Relaxed structures: MoNi3

One point defect at a time was put into MoNi3: Ni vacancy (site 1 of 2); Mo-on-Ni antisite (site 1 of 2); Mo vacancy. The perfect cell has 36 atoms. Its lattice was held, and the atoms relaxed.

MoNi3 (I4/mmm), relaxed in r2SCAN+rVV10:
{"group": "I4/mmm", "cell": {"a": 3.535, "c": 7.334}, "sites": [["Mo", "2a", 0, 0, 0], ["Ni", "2b", 0, 0, 0.5], ["Ni", "4d", 0, 0.5, 0.25]]}

A neutral Ni vacancy (site 1 of 2) in MoNi3 (I4/mmm), 36-atom cell, relaxed in r2SCAN:
{"group": "I4/mmm", "cell": {"a": 10.633, "c": 7.359}, "sites": [["Mo", "2a", 0, 0, 0], ["Mo", "8h", 0.1623, 0.1623, 0.5], ["Mo", "8i", 0, 0.3334, 0], ["Ni", "4d", 0, 0.5, 0.25], ["Ni", "8h", 0.1698, 0.1698, 0], ["Ni", "8j", 0, 0.3318, 0.5], ["Ni", "16k", 0.1665, 0.3335, 0.25], ["Ni", "16n", 0, 0.1641, 0.2504]]}

A neutral Ni vacancy (site 1 of 2) in MoNi3 (I4/mmm), 36-atom cell, relaxed in PBEsol:
{"group": "I4/mmm", "cell": {"a": 10.607, "c": 7.323}, "sites": [["Mo", "2a", 0, 0, 0], ["Mo", "8h", 0.1621, 0.1621, 0.5], ["Mo", "8i", 0, 0.3334, 0], ["Ni", "4d", 0, 0.5, 0.25], ["Ni", "8h", 0.1699, 0.1699, 0], ["Ni", "8j", 0, 0.3319, 0.5], ["Ni", "16k", 0.1666, 0.3334, 0.25], ["Ni", "16n", 0, 0.1641, 0.2499]]}

A neutral Ni vacancy (site 1 of 2) in MoNi3 (I4/mmm), 36-atom cell, relaxed in r2SCAN+rVV10:
{"group": "I4/mmm", "cell": {"a": 10.604, "c": 7.334}, "sites": [["Mo", "2a", 0, 0, 0], ["Mo", "8h", 0.1621, 0.1621, 0.5], ["Mo", "8i", 0, 0.3334, 0], ["Ni", "4d", 0, 0.5, 0.25], ["Ni", "8h", 0.1699, 0.1699, 0], ["Ni", "8j", 0, 0.3319, 0.5], ["Ni", "16k", 0.1666, 0.3334, 0.25], ["Ni", "16n", 0, 0.1641, 0.2503]]}

A neutral Mo-on-Ni antisite (site 1 of 2) in MoNi3 (I4/mmm), 36-atom cell, relaxed in r2SCAN:
{"group": "I4/mmm", "cell": {"a": 10.633, "c": 7.359}, "sites": [["Mo", "2a", 0, 0, 0], ["Mo", "2b", 0, 0, 0.5], ["Mo", "8h", 0.1662, 0.1662, 0.5], ["Mo", "8i", 0, 0.3364, 0], ["Ni", "4d", 0, 0.5, 0.25], ["Ni", "8h", 0.1669, 0.1669, 0], ["Ni", "8j", 0, 0.3319, 0.5], ["Ni", "16k", 0.1659, 0.3341, 0.25], ["Ni", "16n", 0, 0.1695, 0.2421]]}

A neutral Mo-on-Ni antisite (site 1 of 2) in MoNi3 (I4/mmm), 36-atom cell, relaxed in PBEsol:
{"group": "I4/mmm", "cell": {"a": 10.607, "c": 7.323}, "sites": [["Mo", "2a", 0, 0, 0], ["Mo", "2b", 0, 0, 0.5], ["Mo", "8h", 0.1662, 0.1662, 0.5], ["Mo", "8i", 0, 0.3362, 0], ["Ni", "4d", 0, 0.5, 0.25], ["Ni", "8h", 0.1668, 0.1668, 0], ["Ni", "8j", 0, 0.3321, 0.5], ["Ni", "16k", 0.1659, 0.3341, 0.25], ["Ni", "16n", 0, 0.1693, 0.2426]]}

A neutral Mo-on-Ni antisite (site 1 of 2) in MoNi3 (I4/mmm), 36-atom cell, relaxed in r2SCAN+rVV10:
{"group": "I4/mmm", "cell": {"a": 10.604, "c": 7.334}, "sites": [["Mo", "2a", 0, 0, 0], ["Mo", "2b", 0, 0, 0.5], ["Mo", "8h", 0.1664, 0.1664, 0.5], ["Mo", "8i", 0, 0.3364, 0], ["Ni", "4d", 0, 0.5, 0.25], ["Ni", "8h", 0.1669, 0.1669, 0], ["Ni", "8j", 0, 0.3318, 0.5], ["Ni", "16k", 0.1659, 0.3341, 0.25], ["Ni", "16n", 0, 0.1695, 0.2422]]}

A neutral Mo vacancy in MoNi3 (I4/mmm), 36-atom cell, relaxed in r2SCAN:
{"group": "I4/mmm", "cell": {"a": 10.633, "c": 7.359}, "sites": [["Mo", "8h", 0.1695, 0.1695, 0.5], ["Mo", "8i", 0, 0.3307, 0], ["Ni", "2b", 0, 0, 0.5], ["Ni", "4d", 0, 0.5, 0.25], ["Ni", "8h", 0.1608, 0.1608, 0], ["Ni", "8j", 0, 0.3345, 0.5], ["Ni", "16k", 0.1672, 0.3328, 0.25], ["Ni", "16n", 0, 0.166, 0.2534]]}

A neutral Mo vacancy in MoNi3 (I4/mmm), 36-atom cell, relaxed in PBEsol:
{"group": "I4/mmm", "cell": {"a": 10.607, "c": 7.323}, "sites": [["Mo", "8h", 0.1693, 0.1693, 0.5], ["Mo", "8i", 0, 0.3308, 0], ["Ni", "2b", 0, 0, 0.5], ["Ni", "4d", 0, 0.5, 0.25], ["Ni", "8h", 0.1611, 0.1611, 0], ["Ni", "8j", 0, 0.3343, 0.5], ["Ni", "16k", 0.1672, 0.3328, 0.25], ["Ni", "16n", 0, 0.166, 0.2533]]}

A neutral Mo vacancy in MoNi3 (I4/mmm), 36-atom cell, relaxed in r2SCAN+rVV10:
{"group": "I4/mmm", "cell": {"a": 10.604, "c": 7.334}, "sites": [["Mo", "8h", 0.1695, 0.1695, 0.5], ["Mo", "8i", 0, 0.3308, 0], ["Ni", "2b", 0, 0, 0.5], ["Ni", "4d", 0, 0.5, 0.25], ["Ni", "8h", 0.1604, 0.1604, 0], ["Ni", "8j", 0, 0.3343, 0.5], ["Ni", "16k", 0.1672, 0.3328, 0.25], ["Ni", "16n", 0, 0.1657, 0.253]]}
